Relaxed structures from a DFT study of Re on Si's site in Si2ON2 (Cmc21)

They can include metastable forms and reference structures, such as a clean host or a free molecule. Learned potentials proposed many of the starting structures, and made any amorphous part.

A periodic cell (N32O16ReSi31, charge -2, net moment 3 μB), relaxed in HSE06:
80
Lattice="8.8846 -5.5009 0 -8.8846 -5.5009 0 0 -5.5009 -9.712" pbc="T T T"
Si 2.922 -12.918 -9.703
Si 7.461 -10.255 -9.705
Si -1.592 -10.227 -9.708
Si 1.583 -10.171 -9.705
Si 2.839 -7.364 -9.703
O 0.16 -13.72 -9.628
O 4.494 -12.495 -9.56
O -4.428 -12.662 -9.5
O -0.014 -9.904 -9.481
N -2.501 -14.528 -8.979
N -6.984 -11.685 -8.976
N -2.528 -8.984 -8.956
N 2.486 -8.918 -8.966
N -1.976 -11.723 -8.947
N 2.028 -11.641 -8.942
N -6.171 -8.893 -8.94
N -1.927 -6.265 -8.938
Si -1.54 -11.88 -7.299
Si 1.614 -11.835 -7.293
Si -5.956 -9.078 -7.305
Si -2.854 -9.125 -7.27
Si 2.867 -9.063 -7.301
Si 6.022 -9.136 -7.317
Si -1.538 -6.375 -7.286
Si 1.59 -6.298 -7.343
O 0.036 -12.142 -7.039
O 4.442 -9.397 -7.045
O 0.027 -6.639 -6.973
O -4.401 -9.419 -6.912
N -2.446 -13.137 -6.541
N 2.522 -13.072 -6.518
N -1.924 -10.373 -6.534
N 6.915 -10.379 -6.527
N -6.9 -10.31 -6.532
N 1.962 -10.315 -6.531
N -2.444 -7.627 -6.515
N 2.505 -7.557 -6.543
Si -1.555 -10.224 -4.861
Si 1.598 -10.179 -4.856
Si -2.852 -7.479 -4.855
Si 6.038 -7.477 -4.879
Si -6.006 -7.434 -4.857
Si 2.886 -7.424 -4.882
Si -1.567 -4.725 -4.867
Si 1.595 -4.68 -4.876
O 4.472 -7.134 -4.653
O 0.012 -9.886 -4.623
O -4.421 -7.15 -4.615
O 0.006 -4.398 -4.64
N -1.938 -11.735 -4.119
N 1.974 -11.689 -4.116
N -2.478 -8.986 -4.097
N 6.4 -8.982 -4.105
N -6.407 -8.928 -4.092
N 2.508 -8.919 -4.12
N -1.949 -6.225 -4.1
N 2.002 -6.17 -4.104
Si -2.86 -9.145 -2.419
Si 2.849 -9.086 -2.427
Si -1.558 -6.382 -2.43
Si 7.316 -6.388 -2.441
Si -7.32 -6.314 -2.433
Si 1.611 -6.326 -2.434
Si -2.878 -3.634 -2.433
Si 2.863 -3.559 -2.42
O 0 -12.241 -2.27
O 0.027 -6.629 -2.272
O -4.449 -9.406 -2.213
O 4.432 -9.439 -2.218
N 1.847 -10.288 -1.779
N -1.987 -10.412 -1.676
N -6.38 -7.551 -1.681
N -2.466 -7.632 -1.68
N 6.421 -7.646 -1.677
N 2.55 -7.548 -1.69
N -1.968 -4.883 -1.669
N 1.944 -4.809 -1.672
Re 0.947 -9.804 -0.012
Si -2.852 -7.506 0
Si -2.858 -1.953 -0.006

A periodic cell (N32O16ReSi31, charge +3), relaxed in DD-RSH-CAM:
80
Lattice="8.8846 -5.5009 0 -8.8846 -5.5009 0 0 -5.5009 -9.712" pbc="T T T"
Si -1.57 -10.197 -9.705
O -0.122 -15.364 -9.525
O 4.469 -12.692 -9.528
O -4.467 -12.604 -9.518
O 0.001 -9.917 -9.489
N -2.551 -14.408 -8.929
N 2.519 -14.391 -8.903
N -6.893 -11.69 -8.938
N -1.979 -11.679 -8.933
N 1.976 -11.685 -8.944
N 6.872 -11.674 -8.939
N 2.465 -8.951 -8.947
N -2.445 -8.936 -8.937
Si -1.57 -11.83 -7.27
Si 1.562 -11.824 -7.273
Si -2.81 -9.08 -7.271
Si 2.867 -9.095 -7.272
Si -1.611 -6.31 -7.274
Si -5.944 -9.064 -7.15
Si 5.996 -9.058 -7.247
O -0.008 -6.572 -7.161
Si 1.551 -6.34 -7.164
O 0.006 -12.139 -7.086
O -4.401 -9.375 -7.083
O 4.426 -9.348 -7.04
N -2.476 -13.069 -6.506
N 2.491 -13.066 -6.514
N -6.908 -10.321 -6.52
N -1.933 -10.329 -6.506
N 1.952 -10.328 -6.522
N 6.905 -10.32 -6.519
N -2.458 -7.579 -6.511
N 2.477 -7.58 -6.523
Si 1.557 -10.171 -4.867
Si -5.988 -7.424 -4.851
Si 2.896 -7.409 -4.862
Si -1.584 -4.68 -4.853
Si -1.567 -10.174 -4.84
Si -2.854 -7.426 -4.848
Si 6.033 -7.425 -4.843
Si 1.554 -4.671 -4.836
O -0.006 -4.408 -4.655
O 0.007 -9.899 -4.594
O -4.432 -7.155 -4.633
O 4.454 -7.155 -4.615
N -1.957 -11.674 -4.08
N 1.97 -11.679 -4.106
N -6.424 -8.92 -4.101
N -2.472 -8.923 -4.089
N 2.486 -8.922 -4.117
N 6.43 -8.921 -4.086
N -1.973 -6.171 -4.089
N 1.972 -6.177 -4.103
Si 2.988 -8.98 -2.519
Si -7.354 -6.448 -2.513
Si 1.535 -6.331 -2.451
Si 2.862 -3.621 -2.455
Si -2.894 -9.047 -2.442
Si -1.584 -6.329 -2.429
Si 7.277 -6.302 -2.422
Si -2.802 -3.577 -2.428
O -4.463 -9.323 -2.203
O 4.487 -9.333 -2.192
O -0.012 -6.635 -2.217
O -0.004 -11.962 -2.14
N 2.074 -10.352 -1.707
N -2.054 -10.326 -1.658
N -6.462 -7.615 -1.674
N -2.486 -7.572 -1.657
N 2.438 -7.608 -1.658
N 6.461 -7.59 -1.654
N 1.974 -4.859 -1.667
N -1.956 -4.838 -1.654
Si 2.928 -2.059 -0.058
Si -2.871 -7.403 0
Si 2.919 -7.31 -0.048
Re -7.297 -4.658 -0.022
Si 1.549 -4.696 -0.012
Si 7.085 -4.687 -0.002
Si -2.829 -1.967 -0.002

A periodic cell (N32O16ReSi31, charge +2, net moment 1 μB), relaxed in DD-RSH-CAM:
80
Lattice="8.8846 -5.5009 0 -8.8846 -5.5009 0 0 -5.5009 -9.712" pbc="T T T"
Si -1.566 -10.201 -9.706
Re -7.343 -10.114 -9.707
O -0.175 -15.206 -9.58
O -4.453 -12.599 -9.539
O 4.498 -12.626 -9.539
O 0.008 -9.927 -9.491
N -2.589 -14.423 -8.934
N 2.579 -14.366 -8.888
N -6.879 -11.707 -8.935
N -1.973 -11.688 -8.938
N 1.996 -11.681 -8.94
N 6.918 -11.676 -8.947
N -2.448 -8.937 -8.939
N 2.477 -8.942 -8.946
Si -1.565 -11.835 -7.276
Si 1.572 -11.828 -7.275
Si -2.817 -9.08 -7.271
Si 2.86 -9.089 -7.27
Si 5.984 -9.064 -7.252
Si -1.595 -6.31 -7.276
Si -5.949 -9.058 -7.172
Si 1.562 -6.342 -7.21
O 0.01 -12.139 -7.092
O -0.005 -6.568 -7.114
O -4.399 -9.367 -7.045
O 4.418 -9.348 -7.016
N -2.473 -13.075 -6.511
N 2.49 -13.066 -6.502
N -6.905 -10.325 -6.526
N -1.933 -10.333 -6.513
N 1.95 -10.329 -6.52
N 6.898 -10.322 -6.521
N -2.456 -7.577 -6.516
N 2.467 -7.583 -6.516
Si 1.562 -10.18 -4.861
Si -2.858 -7.431 -4.852
Si 2.886 -7.422 -4.857
Si -1.584 -4.686 -4.856
Si -1.567 -10.184 -4.846
Si -5.997 -7.43 -4.843
Si 6.027 -7.434 -4.848
Si 1.56 -4.681 -4.844
O -0.005 -4.419 -4.662
O 0.005 -9.909 -4.601
O -4.434 -7.165 -4.63
O 4.45 -7.163 -4.629
N -1.965 -11.682 -4.087
N 1.969 -11.685 -4.102
N -6.431 -8.926 -4.096
N -2.469 -8.93 -4.095
N 2.478 -8.926 -4.107
N 6.425 -8.93 -4.088
N -1.974 -6.177 -4.089
N 1.979 -6.179 -4.094
Si 2.944 -9.021 -2.488
Si -7.344 -6.413 -2.488
Si -2.894 -9.059 -2.446
Si -1.576 -6.337 -2.429
Si 1.556 -6.334 -2.437
Si 7.277 -6.316 -2.427
Si -2.824 -3.588 -2.427
Si 2.854 -3.604 -2.443
O -0.013 -11.999 -2.163
O -4.465 -9.316 -2.219
O 4.469 -9.347 -2.2
O -0.002 -6.624 -2.222
N 2.021 -10.359 -1.724
N -2.071 -10.347 -1.664
N -6.458 -7.608 -1.666
N -2.467 -7.588 -1.659
N 6.459 -7.604 -1.659
N 1.981 -4.856 -1.66
N -1.962 -4.846 -1.655
N 2.452 -7.608 -1.647
Si -2.874 -7.412 -0.004
Si 2.943 -7.338 -0.025
Si 1.568 -4.694 -0.002
Si 7.107 -4.673 -0.009
Si -2.817 -1.956 -0.005
Si 2.915 -2.009 -0.036

A periodic cell (N32O16ReSi31, charge +1, net moment 2 μB), relaxed in DD-RSH-CAM:
80
Lattice="8.8846 -5.5009 0 -8.8846 -5.5009 0 0 -5.5009 -9.712" pbc="T T T"
Si -1.568 -10.204 -9.704
Si 7.085 -10.156 -9.702
O -4.495 -12.575 -9.554
O 4.503 -12.606 -9.567
O -0.256 -15.152 -9.467
O 0.008 -9.946 -9.488
N 2.629 -14.371 -8.891
N -6.943 -11.732 -8.941
N -1.995 -11.69 -8.939
N 2 -11.687 -8.942
N 6.913 -11.672 -8.937
N 2.481 -8.951 -8.948
N -2.445 -8.933 -8.936
N 6.214 -8.922 -8.937
Si -1.564 -11.837 -7.282
Si 1.579 -11.842 -7.281
Si -2.807 -9.075 -7.264
Si 2.844 -9.087 -7.272
Si -1.582 -6.3 -7.271
Si -5.931 -9.074 -7.205
Si 5.958 -9.059 -7.247
Si 1.574 -6.334 -7.249
O 0.009 -12.147 -7.107
O -0.003 -6.543 -7.065
O -4.375 -9.363 -7.005
O 4.401 -9.345 -6.98
N -2.474 -13.071 -6.511
N 2.495 -13.081 -6.512
N -6.876 -10.333 -6.526
N -1.916 -10.331 -6.514
N 1.944 -10.34 -6.526
N 6.883 -10.314 -6.52
N -2.441 -7.573 -6.512
N 2.452 -7.589 -6.515
Si 1.579 -10.192 -4.86
Si -6.001 -7.448 -4.853
Si -2.855 -7.431 -4.853
Si 2.886 -7.436 -4.864
Si -1.576 -4.682 -4.861
Si 1.576 -4.699 -4.858
Si -1.553 -10.181 -4.845
Si 6.033 -7.426 -4.845
O 0.005 -4.438 -4.679
O 0.018 -9.912 -4.604
O -4.432 -7.182 -4.637
O 4.455 -7.163 -4.64
N -1.961 -11.673 -4.081
N 1.972 -11.703 -4.119
N -6.428 -8.942 -4.1
N -2.452 -8.925 -4.091
N 2.498 -8.939 -4.115
N 6.454 -8.916 -4.087
N -1.983 -6.17 -4.087
N 1.984 -6.193 -4.09
Si 2.944 -9.059 -2.479
Si -7.301 -6.378 -2.477
Si -2.896 -9.06 -2.444
Si 1.561 -6.352 -2.434
Si -1.581 -6.336 -2.426
Si 7.306 -6.303 -2.419
Si -2.804 -3.571 -2.428
Si 2.846 -3.61 -2.442
O 0.011 -11.973 -2.176
O -4.466 -9.331 -2.238
O 4.498 -9.297 -2.22
O -0.007 -6.631 -2.229
N 2.103 -10.389 -1.756
N -2.066 -10.339 -1.656
N -6.472 -7.63 -1.672
N -2.486 -7.581 -1.657
N 6.496 -7.596 -1.651
N 1.979 -4.869 -1.661
N -1.957 -4.842 -1.654
N 2.442 -7.627 -1.644
Re 1.47 -10.066 -0.016
Si -2.926 -7.405 -0.004
Si 2.941 -7.368 -0.016
Si 1.577 -4.702 0
Si 2.852 -1.975 -0.027
Si -2.815 -1.947 -0.003

A periodic cell (N32O16ReSi31, net moment 1 μB), relaxed in DD-RSH-CAM:
80
Lattice="8.8846 -5.5009 0 -8.8846 -5.5009 0 0 -5.5009 -9.712" pbc="T T T"
Si -1.57 -10.21 -9.711
Si 1.587 -10.219 -9.708
Re 1.404 -15.558 -9.631
O -4.492 -12.575 -9.58
O 4.521 -12.551 -9.57
O -0.323 -15.027 -9.525
O 0.008 -9.959 -9.492
N 6.944 -11.673 -8.953
N 2.698 -14.364 -8.889
N -1.997 -11.702 -8.949
N 2.003 -11.703 -8.943
N 2.5 -8.978 -8.949
N -2.45 -8.936 -8.943
N 6.158 -8.941 -8.948
N 1.946 -6.289 -8.932
Si 1.583 -11.857 -7.284
Si -1.566 -11.847 -7.292
Si -2.811 -9.077 -7.269
Si 2.835 -9.098 -7.267
Si 5.941 -9.069 -7.258
Si -1.568 -6.299 -7.281
Si 1.582 -6.35 -7.273
Si -5.925 -9.068 -7.222
O 0.006 -12.156 -7.113
O -4.368 -9.357 -6.966
O 4.392 -9.355 -6.954
O 0 -6.542 -7.036
N -2.48 -13.08 -6.522
N 2.489 -13.087 -6.499
N 1.939 -10.355 -6.522
N -6.868 -10.342 -6.538
N -1.914 -10.338 -6.527
N 6.877 -10.318 -6.529
N -2.437 -7.572 -6.523
N 2.438 -7.609 -6.503
Si -1.556 -10.195 -4.855
Si 2.872 -7.458 -4.856
Si -2.859 -7.438 -4.863
Si 6.021 -7.439 -4.855
Si -1.578 -4.689 -4.869
Si 1.579 -4.71 -4.873
Si 1.581 -10.207 -4.849
Si -6.012 -7.454 -4.845
O 4.446 -7.177 -4.652
O 0.003 -4.446 -4.695
O 0.011 -9.932 -4.615
O -4.435 -7.195 -4.641
N -1.979 -11.683 -4.095
N 1.97 -11.713 -4.108
N -6.435 -8.954 -4.102
N 2.487 -8.951 -4.103
N -2.451 -8.933 -4.105
N 6.445 -8.928 -4.093
N -1.985 -6.178 -4.093
N 1.982 -6.199 -4.094
Si -2.902 -9.074 -2.458
Si 2.896 -9.097 -2.442
Si -7.305 -6.355 -2.446
Si 1.577 -6.361 -2.431
Si -1.576 -6.347 -2.432
Si 7.299 -6.323 -2.432
Si -2.834 -3.587 -2.432
Si 2.833 -3.608 -2.442
O -4.473 -9.334 -2.259
O -0.008 -12.038 -2.216
O 4.476 -9.326 -2.23
O -0.001 -6.63 -2.239
N -2.088 -10.361 -1.672
N 2.04 -10.386 -1.743
N -6.477 -7.639 -1.671
N -2.481 -7.597 -1.668
N 2.476 -7.61 -1.655
N 6.478 -7.612 -1.662
N -1.963 -4.852 -1.661
N 1.975 -4.872 -1.661
Si -2.934 -7.418 -0.015
Si 2.961 -7.394 -0.014
Si 7.084 -4.643 -0.006
Si 2.846 -1.978 -0.025
Si -2.813 -1.94 -0.011

A periodic cell (N32O16ReSi31, charge -1), relaxed in DD-RSH-CAM:
80
Lattice="8.8846 -5.5009 0 -8.8846 -5.5009 0 0 -5.5009 -9.712" pbc="T T T"
Re 1.344 -15.565 -9.665
Si -1.568 -10.201 -9.704
Si 1.595 -10.234 -9.708
Si 7.08 -10.113 -9.678
O -4.521 -12.546 -9.588
O 4.513 -12.539 -9.609
O 0.012 -9.957 -9.491
O -0.387 -14.978 -9.355
N 1.994 -11.719 -8.954
N 2.529 -9.009 -8.958
N -2.01 -11.695 -8.949
N 6.913 -11.657 -8.937
N -6.173 -8.871 -8.904
N -2.448 -8.925 -8.94
N 6.088 -8.932 -8.946
N 1.875 -6.363 -8.944
Si 1.587 -11.878 -7.294
Si -1.565 -11.842 -7.295
Si -5.933 -9.099 -7.269
Si -2.819 -9.069 -7.265
Si 2.825 -9.103 -7.27
Si 5.92 -9.054 -7.252
Si -1.568 -6.283 -7.277
Si 1.573 -6.344 -7.308
O 0.003 -12.153 -7.114
O -4.367 -9.358 -6.954
O -0.011 -6.524 -6.999
O 4.38 -9.347 -6.918
N -2.483 -13.067 -6.518
N 2.483 -13.116 -6.512
N -6.837 -10.37 -6.527
N 1.944 -10.373 -6.529
N -1.912 -10.331 -6.526
N 6.86 -10.303 -6.523
N -2.434 -7.565 -6.518
N 2.411 -7.619 -6.507
Si -1.542 -10.185 -4.855
Si -6.016 -7.48 -4.863
Si 2.869 -7.472 -4.87
Si -2.859 -7.434 -4.862
Si -1.569 -4.68 -4.872
Si 1.594 -4.733 -4.885
Si 1.6 -10.228 -4.85
Si 6.024 -7.421 -4.849
O 4.446 -7.173 -4.661
O 0.014 -4.456 -4.7
O 0.027 -9.931 -4.624
O -4.436 -7.209 -4.648
N -1.978 -11.664 -4.082
N 1.964 -11.747 -4.131
N -6.423 -8.978 -4.107
N 2.511 -8.967 -4.119
N -2.431 -8.922 -4.095
N 6.477 -8.905 -4.09
N -1.995 -6.164 -4.09
N 1.978 -6.22 -4.095
Si -2.894 -9.069 -2.447
Si 2.914 -9.113 -2.446
Si 1.575 -6.378 -2.434
Si -7.265 -6.344 -2.446
Si -1.582 -6.336 -2.428
Si 7.328 -6.294 -2.416
Si -2.805 -3.556 -2.429
Si 2.838 -3.625 -2.445
O -4.462 -9.359 -2.267
O 4.51 -9.264 -2.252
O 0.019 -12.007 -2.225
O -0.01 -6.635 -2.244
N 2.139 -10.42 -1.778
N -6.48 -7.667 -1.682
N -2.499 -7.579 -1.663
N 2.472 -7.619 -1.67
N 1.972 -4.887 -1.667
N -1.955 -4.837 -1.658
N -2.058 -10.333 -1.648
N 6.517 -7.59 -1.648
Si -2.972 -7.406 -0.01
Si 2.95 -7.429 -0.018
Si 2.81 -1.978 -0.022
Si -2.821 -1.923 -0.006

A periodic cell (N32O16ReSi31, charge -2, net moment 1 μB), relaxed in DD-RSH-CAM:
80
Lattice="8.8846 -5.5009 0 -8.8846 -5.5009 0 0 -5.5009 -9.712" pbc="T T T"
Si 2.979 -12.904 -9.708
Si 1.574 -10.185 -9.703
Si 2.817 -7.377 -9.707
Re 0.978 -15.281 -9.553
O 4.537 -12.471 -9.627
O -4.45 -12.723 -9.54
O -0.026 -9.977 -9.521
O 0.188 -13.836 -9.199
N -2.485 -14.54 -9
N -6.974 -11.671 -8.963
N -2.002 -11.738 -8.955
N -2.51 -8.984 -8.96
N 2.429 -8.908 -8.951
N -1.905 -6.268 -8.954
N 2.047 -11.649 -8.939
N -6.051 -8.865 -8.935
Si -1.543 -11.879 -7.31
Si 1.619 -11.823 -7.291
Si -2.838 -9.113 -7.275
Si 2.863 -9.054 -7.299
Si 6.029 -9.135 -7.343
Si -5.921 -9.05 -7.297
Si -1.529 -6.363 -7.302
Si 1.598 -6.285 -7.323
O 0.036 -12.052 -7.067
O 4.443 -9.333 -7.109
O 0.034 -6.578 -6.991
O -4.376 -9.348 -6.896
N -2.417 -13.152 -6.549
N 2.49 -13.07 -6.503
N -1.954 -10.386 -6.541
N 6.883 -10.388 -6.534
N -6.852 -10.306 -6.526
N 2.003 -10.32 -6.514
N -2.399 -7.628 -6.521
N 2.477 -7.563 -6.526
Si -1.565 -10.242 -4.877
Si 1.597 -10.184 -4.851
Si -2.848 -7.491 -4.871
Si 6.036 -7.501 -4.896
Si 2.874 -7.439 -4.868
Si -1.57 -4.741 -4.881
Si 1.601 -4.682 -4.879
Si -6.012 -7.429 -4.85
O 0.005 -9.959 -4.671
O -4.419 -7.205 -4.66
O 4.465 -7.22 -4.692
O 0.007 -4.465 -4.692
N -1.976 -11.743 -4.135
N 2.01 -11.669 -4.09
N -2.459 -8.989 -4.107
N 6.424 -8.991 -4.11
N -6.45 -8.911 -4.083
N 2.449 -8.906 -4.088
N -1.966 -6.231 -4.1
N 2.027 -6.159 -4.091
Si 7.297 -6.386 -2.467
Si -2.876 -9.143 -2.44
Si 2.819 -9.088 -2.396
Si -1.564 -6.383 -2.436
Si -7.331 -6.276 -2.416
Si 1.611 -6.318 -2.428
Si -2.886 -3.635 -2.445
Si 2.838 -3.54 -2.421
O -0.015 -12.158 -2.31
O 4.42 -9.373 -2.261
O -4.468 -9.316 -2.259
O 0.023 -6.587 -2.269
N -2.062 -10.438 -1.701
N 1.851 -10.284 -1.71
N -2.437 -7.651 -1.679
N 6.461 -7.669 -1.686
N -6.441 -7.553 -1.666
N 2.517 -7.546 -1.667
N -2.01 -4.9 -1.671
N 1.965 -4.811 -1.66
Si 7.472 -4.773 -0.056
Si -2.87 -7.526 -0.012
Si -1.608 -4.746 -0.008
Si -2.829 -1.955 -0.025

A periodic cell (N32O16ReSi31, charge -3), relaxed in DD-RSH-CAM:
80
Lattice="8.8846 -5.5009 0 -8.8846 -5.5009 0 0 -5.5009 -9.712" pbc="T T T"
Si -2.941 -12.909 -9.675
Si -1.657 -10.123 -9.674
Si 2.765 -7.484 -9.684
Si -2.886 -7.327 -9.674
Si -1.424 -15.566 -9.645
O -4.516 -12.814 -9.482
O 4.428 -12.53 -9.541
N -4.802 -10.102 -9.506
O -0.058 -9.963 -9.509
Re -6.412 -9.844 -9.5
O 0.054 -15.212 -9.366
N 1.907 -11.771 -8.999
N 2.44 -9.036 -8.955
N -2.478 -14.371 -8.916
N -2.087 -11.614 -8.919
N 6.916 -11.589 -8.919
N -2.436 -8.813 -8.88
N 1.846 -6.36 -8.918
Si 1.546 -11.893 -7.325
Si -1.629 -11.773 -7.276
Si -6.046 -9.194 -7.287
Si 2.819 -9.107 -7.289
Si 5.984 -9.022 -7.279
Si -1.583 -6.252 -7.263
Si 1.539 -6.334 -7.298
Si -2.904 -8.998 -7.234
O -0.056 -12.054 -7.111
O 4.413 -9.319 -7.072
O -0.043 -6.549 -6.962
O -4.439 -9.235 -6.862
N 2.364 -13.158 -6.521
N -2.513 -13.023 -6.494
N 1.974 -10.401 -6.536
N -2.003 -10.276 -6.496
N 6.865 -10.266 -6.483
N 2.389 -7.635 -6.515
N -2.479 -7.503 -6.48
N 1.994 -4.918 -6.414
Si 1.568 -10.22 -4.863
Si -6.084 -7.473 -4.881
Si 2.795 -7.452 -4.872
Si -1.604 -10.136 -4.836
Si -2.914 -7.382 -4.834
Si 5.963 -7.368 -4.835
Si 1.534 -4.706 -4.832
Si -1.616 -4.62 -4.83
O -0.021 -9.935 -4.682
O -4.499 -7.171 -4.661
O 4.381 -7.135 -4.671
O -0.041 -4.391 -4.61
N 1.911 -11.735 -4.127
N -2.062 -11.601 -4.052
N -6.443 -8.956 -4.076
N -2.455 -8.858 -4.055
N 2.434 -8.941 -4.144
N 6.439 -8.835 -4.068
N 1.874 -6.204 -4.114
N -2.07 -6.1 -4.051
Si 1.521 -6.282 -2.464
O 4.421 -9.252 -2.404
Si -2.87 -9.04 -2.386
Si 2.8 -9.048 -2.432
Si -7.337 -6.292 -2.421
Si -1.646 -6.256 -2.392
Si 7.293 -6.262 -2.392
Si 2.838 -3.556 -2.415
Si -2.907 -3.491 -2.416
O -0.041 -12.137 -2.277
O -4.454 -9.338 -2.23
O -0.068 -6.524 -2.221
N 1.917 -10.304 -1.83
N 2.519 -7.442 -1.83
N -6.45 -7.581 -1.665
N 1.912 -4.8 -1.679
N -1.942 -10.261 -1.619
N -2.523 -7.521 -1.632
N 6.396 -7.516 -1.627
N -2.04 -4.758 -1.632
Si 2.864 -7.527 -0.123
Si 1.527 -4.752 -0.002

A periodic cell (N32O16ReSi31, charge -4, net moment 1 μB), relaxed in DD-RSH-CAM:
80
Lattice="8.8846 -5.5009 0 -8.8846 -5.5009 0 0 -5.5009 -9.712" pbc="T T T"
Si 2.92 -12.915 -9.676
Si 1.596 -10.175 -9.689
Si 2.917 -7.449 -9.689
O -4.362 -12.781 -9.594
O 4.491 -12.576 -9.479
O 0.001 -9.927 -9.536
N 6.999 -11.741 -9.116
N -2.392 -14.463 -8.998
N -1.948 -11.704 -8.992
N -2.481 -8.955 -9.004
N 2.563 -14.355 -8.904
N -6.679 -11.698 -8.894
N 2 -11.651 -8.909
N 2.489 -8.957 -8.905
O 8.624 -10.324 -8.388
Si -1.187 -6.044 -7.555
Si 6.077 -9.1 -7.351
Si -1.568 -11.816 -7.322
Si -5.966 -9.044 -7.294
Si -2.801 -8.977 -7.308
Si 1.708 -6.298 -7.316
Si 1.608 -11.817 -7.247
Si 2.906 -9.079 -7.246
O 0.014 -12.056 -7.088
O 4.492 -9.36 -7.12
O -4.374 -9.251 -7.027
O 0.173 -6.726 -6.954
N -2.458 -13.081 -6.569
N -1.959 -10.319 -6.575
N -2.328 -7.513 -6.601
N 2.458 -13.069 -6.457
N -6.778 -10.33 -6.484
N 6.904 -10.339 -6.525
N 2.551 -7.595 -6.473
N 2.034 -10.339 -6.445
Si -2.796 -7.427 -4.974
Si -1.58 -10.208 -4.902
Si 6.022 -7.481 -4.903
Si -1.541 -4.717 -4.906
Si 1.635 -4.681 -4.868
Si 1.602 -10.213 -4.761
Si 2.864 -7.476 -4.804
Si -5.995 -7.401 -4.799
O 0.001 -10.007 -4.676
O -4.391 -7.168 -4.7
O 0.042 -4.442 -4.696
O 4.455 -7.266 -4.629
N -2.04 -11.693 -4.165
N -2.434 -8.928 -4.153
N 6.456 -8.964 -4.131
N -6.406 -8.916 -4.072
N -1.931 -6.197 -4.118
N 2.041 -6.153 -4.074
N 2.021 -11.674 -3.969
N 2.392 -8.91 -3.988
Si -2.817 -9.127 -2.474
O 8.777 -6.865 -2.467
Si -1.529 -6.353 -2.466
Si 7.242 -6.381 -2.485
Si -2.901 -3.625 -2.478
Si 1.651 -6.288 -2.41
Si 2.886 -3.555 -2.416
O 4.422 -9.417 -2.312
O -4.418 -9.309 -2.289
Si 2.797 -9.087 -2.25
O 0.059 -6.532 -2.253
Si -7.442 -6.338 -2.233
N -2.075 -10.44 -1.72
N -2.401 -7.618 -1.72
N 6.343 -7.642 -1.727
N 2.638 -7.424 -1.667
N -1.977 -4.865 -1.7
N -6.426 -7.63 -1.619
N 1.995 -4.794 -1.64
N 0.007 -9.351 -0.98
Re 1.539 -10.129 -0.579
Si -2.791 -7.509 -0.053
Si -1.258 -10.151 -0.027
Si -1.583 -4.696 -0.037
Si -2.854 -1.928 -0.05

A periodic cell (N32O16ReSi31, charge -5), relaxed in DD-RSH-CAM:
80
Lattice="8.8846 -5.5009 0 -8.8846 -5.5009 0 0 -5.5009 -9.712" pbc="T T T"
Si 2.923 -12.929 -9.682
Si 1.609 -10.175 -9.69
Si 2.909 -7.422 -9.699
O -4.366 -12.776 -9.593
O 4.501 -12.595 -9.47
O 0.009 -9.935 -9.537
N 7.015 -11.731 -9.113
N -2.406 -14.459 -8.994
N -1.949 -11.703 -8.994
N -2.466 -8.952 -9
N 2.537 -14.342 -8.886
N -6.681 -11.705 -8.873
N 2.014 -11.649 -8.909
N 2.494 -8.952 -8.91
O 8.626 -10.294 -8.363
Si -1.174 -6.015 -7.563
Si 6.071 -9.097 -7.352
Si -1.565 -11.818 -7.325
Si 1.616 -11.82 -7.251
Si -5.973 -9.045 -7.295
Si -2.802 -8.977 -7.308
Si 1.709 -6.301 -7.308
Si 2.9 -9.074 -7.249
O 0.017 -12.057 -7.096
O 4.488 -9.352 -7.111
O -4.375 -9.257 -7.034
O 0.167 -6.713 -6.938
N -2.453 -13.081 -6.569
N -1.961 -10.323 -6.576
N -2.334 -7.519 -6.594
N 2.461 -13.07 -6.451
N -6.771 -10.334 -6.475
N 2.034 -10.34 -6.451
N 6.891 -10.339 -6.52
N 2.541 -7.602 -6.461
Si -2.797 -7.434 -4.97
Si -1.579 -10.211 -4.9
Si 6.029 -7.482 -4.902
Si -1.541 -4.722 -4.904
Si 1.641 -4.693 -4.861
Si 1.607 -10.215 -4.759
Si 2.867 -7.497 -4.791
Si -5.999 -7.404 -4.793
O 0.002 -10.013 -4.695
O -4.391 -7.18 -4.697
O 0.045 -4.458 -4.702
O 4.461 -7.269 -4.641
N -2.038 -11.695 -4.168
N 6.474 -8.961 -4.13
N -6.411 -8.922 -4.07
N -2.43 -8.932 -4.15
N -1.932 -6.2 -4.116
N 2.047 -6.164 -4.067
N 2.026 -11.677 -3.976
N 2.4 -8.924 -3.988
Si -2.814 -9.134 -2.468
O 8.787 -6.859 -2.495
Si -1.526 -6.359 -2.461
Si 7.253 -6.379 -2.48
Si -2.9 -3.624 -2.478
O 4.43 -9.397 -2.356
Si 1.664 -6.309 -2.4
Si 2.878 -3.553 -2.411
O -4.423 -9.293 -2.301
O 0.063 -6.521 -2.258
Si 2.767 -9.156 -2.208
Si -7.431 -6.296 -2.216
N -2.129 -10.467 -1.717
N 6.367 -7.651 -1.72
N -2.422 -7.609 -1.724
N 2.662 -7.432 -1.667
N -1.972 -4.867 -1.7
N -6.447 -7.638 -1.619
N 2.003 -4.805 -1.64
N -0.069 -9.293 -1.052
Re 1.506 -10.114 -0.598
Si -2.799 -7.508 -0.055
Si -1.226 -10.114 -0.038
Si -1.577 -4.696 -0.04
Si -2.838 -1.919 -0.048
